Tetragonal SnPb4Se5 from first principles

This crystal was built from MgPb4Te5 (I-4m2; itself made from MgHg4Te5 by substitution) by replacing Te by Se, then replacing Mg by Zn, then replacing Zn by Sn.

How was it computed?
VASP relaxed the cell in PBEsol, with PBE PAW potentials (Se, Sn_d, Pb_d), a 450 eV cutoff, Gaussian smearing of 0.1 eV. A copy was also relaxed with the machine-learned potential PET-OMAD-S.

Computing times, on virtual CPUs of a shared server
Method | k-points | One run
PBEsol (VASP) | 7×7×7 | 3.6 min on 2 CPUs
r2SCAN (VASP) | 7×7×7 | 12 min on 2 CPUs
PET-OMAD-S | n/a | under 1 s on 1 CPU
One run is the wall time to compute the 10-atom cell from scratch, at fixed geometry with those k-points, plus any analysis of its bands, orbitals and charges, which differs between methods.

The cell's proportions changed by 102% as it relaxed. A machine-learned potential finds that this structure, once disturbed, distorts and gains at least 163 meV per atom. The density of states is a broadened average over interpolated bands, and can be 20% or more from the value at the Fermi level itself.

Where are the atoms?
data_SnPb4Se5
_symmetry_space_group_name_H-M 'I-4m2'
_symmetry_Int_Tables_number 119
_cell_length_a 5.405
_cell_length_b 5.405
_cell_length_c 21.242
_cell_angle_alpha 90
_cell_angle_beta 90
_cell_angle_gamma 90
loop_
_atom_site_label
_atom_site_fract_x
_atom_site_fract_y
_atom_site_fract_z
Sn1 0 0 0.5
Se1 0 0.5 0.25
Se2 0.5 0 0.1495
Se3 0 0.5 0.0388
Pb1 0 0 0.0943
Pb2 0 0 0.2999

What does the calculation predict?
Method | Formation energy (eV/atom) | Volume per atom (Å³) | Density of states at E_F (states/eV per atom)
PBEsol | −0.284 | 31.03 | 0.24
PET-OMAD-S | −0.292 | 31.82 | n/a

It has no band gap in PBEsol, and the states at the Fermi level are mainly Se p and Pb p. The tight-binding model GFN1-xTB has no result, as its cell changes shape by over a third as it relaxes.

What is known of its stability?
At 0 K, PET-OMAD-S finds a vibration that is very soft or unstable.